Relaxed structures: WTe2

Biaxial strain was applied to WTe2 in the (0001) plane. Positive strain is tensile. The atoms and the rest of the lattice relaxed, so that the only stress is the imposed one.

WTe2 (P63/mmc), -1.5% biaxial strain in the (0001) plane, relaxed in rev-vdW-DF2 (VASP):
{"group": "P6_3/mmc", "cell": {"a": 3.482, "c": 14.224}, "sites": [["Te", "4f", "1/3", "2/3", 0.6203], ["W", "2c", "1/3", "2/3", 0.25]]}

WTe2 (P63/mmc), -0.75% biaxial strain in the (0001) plane, relaxed in rev-vdW-DF2 (VASP):
{"group": "P6_3/mmc", "cell": {"a": 3.509, "c": 14.167}, "sites": [["Te", "4f", "1/3", "2/3", 0.6206], ["W", "2c", "1/3", "2/3", 0.25]]}

WTe2 (P63/mmc), +0.75% biaxial strain in the (0001) plane, relaxed in rev-vdW-DF2 (VASP):
{"group": "P6_3/mmc", "cell": {"a": 3.562, "c": 14.064}, "sites": [["Te", "4f", "1/3", "2/3", 0.6211], ["W", "2c", "1/3", "2/3", 0.25]]}

WTe2 (P63/mmc), +1.5% biaxial strain in the (0001) plane, relaxed in rev-vdW-DF2 (VASP):
{"group": "P6_3/mmc", "cell": {"a": 3.588, "c": 14.01}, "sites": [["Te", "4f", "1/3", "2/3", 0.6213], ["W", "2c", "1/3", "2/3", 0.25]]}

WTe2 (P63/mmc), +1.5% biaxial strain in the (0001) plane, other dimensions held, relaxed in rev-vdW-DF2 (VASP):
{"group": "P6_3/mmc", "cell": {"a": 3.588, "c": 14.121}, "sites": [["Te", "4f", "1/3", "2/3", 0.6223], ["W", "2c", "1/3", "2/3", 0.25]]}
